Relaxed structures: InGa2AlO6

One point defect at a time was put into InGa2AlO6: Ga vacancy (site 2 of 2); In-on-Ga antisite (site 2 of 2); Li interstitial. The perfect cell has 30 atoms. Its lattice was held, and the atoms relaxed.

A neutral Ga vacancy (site 2 of 2) in InGa2AlO6 (Cm), 30-atom cell, spin-polarized, relaxed in PBE (Quantum ESPRESSO):
29
Lattice="-1.3944 3.1278 5.8135 -4.8978 1.5639 -5.8395 -6.2922 -4.6918 -0.0261" pbc="T T T"
O -5.492 -0.088 -4.43
In -9.527 -1.559 -4.053
O -7.668 -1.556 -3.015
O -9.692 0.019 -2.405
O -3.432 1.568 -2.396
Al -7.834 -3.085 -1.818
Al -7.797 -0.049 -1.842
O -5.923 0.039 -1.566
O -5.94 3.133 -1.527
Ga -4.958 -1.547 -1.303
Ga -11.205 -0.012 -1.288
Ga -4.923 1.589 -1.235
O -8.15 1.584 -0.866
O -1.76 0.038 -0.712
O -8.04 -1.557 -0.626
O -4.4 -1.536 0.444
O -10.639 -0.035 0.451
O -4.303 1.578 0.492
Ga -1.483 -0.04 1.134
Ga -7.784 -1.589 1.208
O -6.774 -3.161 1.447
O -6.859 -0.024 1.647
In -4.749 0.012 1.831
In -4.826 3.123 1.843
O -9.048 -1.597 2.61
O -2.715 0.01 2.56
O -4.813 1.567 3.423
Al -2.907 1.627 3.969
O -7.289 -0.015 4.133

A neutral In-on-Ga antisite (site 2 of 2) in InGa2AlO6 (Cm), 30-atom cell, relaxed in PBE (Quantum ESPRESSO):
30
Lattice="-1.3944 3.1278 5.8135 -4.8978 1.5639 -5.8395 -6.2922 -4.6918 -0.0261" pbc="T T T"
O -5.394 0.109 -4.399
In -9.726 -1.567 -3.937
O -7.694 -1.575 -3.048
O -9.734 0.008 -2.421
O -3.451 1.546 -2.388
Al -7.838 -3.11 -1.773
Al -7.824 -0.055 -1.817
O -5.902 3.15 -1.558
O -5.924 -0.04 -1.521
Ga -4.884 -1.579 -1.215
Ga -11.21 0.019 -1.228
Ga -4.966 1.551 -1.249
O -8.066 1.565 -0.914
O -8.151 -1.567 -0.668
O -1.811 -0.003 -0.738
O -4.193 -1.622 0.514
O -10.503 0.051 0.494
O -4.334 1.566 0.482
Ga -7.817 -1.583 1.148
Ga -1.529 0.029 1.092
In -7.938 1.573 1.082
O -6.837 -3.128 1.387
O -6.788 -0.091 1.454
In -4.739 -0.013 1.828
In -4.751 3.139 1.83
O -2.707 0.036 2.548
O -9.012 -1.574 2.609
O -4.828 1.571 3.381
Al -2.892 1.584 3.923
O -7.321 0.01 4.317

A neutral Li interstitial in InGa2AlO6 (Cm), 30-atom cell, relaxed in PBE (Quantum ESPRESSO):
31
Lattice="-1.3944 3.1278 5.8135 -4.8978 1.5639 -5.8395 -6.2922 -4.6918 -0.0261" pbc="T T T"
O -5.492 0.001 -4.421
In -9.646 -1.589 -4.034
O -7.637 -1.591 -3.194
O -9.732 -0.043 -2.396
O -3.468 1.622 -2.33
Al -7.808 -3.138 -1.862
Al -7.822 0.007 -1.861
O -5.953 -0.056 -1.595
O -5.976 3.144 -1.592
Ga -5.092 1.525 -1.278
Ga -4.913 -1.571 -1.227
O -8.015 -1.562 -0.69
O -1.806 0.015 -0.729
O -8.07 1.547 -0.744
Li -9.74 -1.586 -0.449
O -10.594 -0.084 0.398
O -4.328 1.651 0.437
O -4.244 -1.568 0.489
Ga -1.559 0.002 1.12
Ga -7.845 1.556 1.114
Ga -7.718 -1.558 1.208
O -6.816 -3.161 1.409
O -6.797 0.032 1.424
In -4.728 0.016 1.811
In -4.862 3.147 1.937
O -9.034 -1.528 2.597
O -2.724 -0.006 2.637
O -4.814 1.55 3.419
Al -2.95 1.565 4.024
O -7.347 0.044 4.24
Ga -6.429 -1.513 4.507
